Relaxed structures: B3N2P

In B3N2P, every P atom was replaced by As or Sb. Each began in the structure of B3N2P, and the atoms and the lattice relaxed within its symmetry.

B3N2As (C2/m), held on the lattice of B3N2P, relaxed in rev-vdW-DF2 (VASP):
{"group": "C2/m", "cell": {"a": 14.473, "b": 2.713, "c": 8.093, "beta": 123.55}, "sites": [["As", "4i", 0.1396, 0.5, 0.7064], ["B", "4i", 0.0596, 0.5, 0.2059], ["B", "4i", 0.1061, 0, 0.8743], ["B", "4i", 0.1902, 0, 0.1609], ["N", "4i", 0.0093, 0, 0.1965], ["N", "4i", 0.156, 0.5, 0.2004]]}
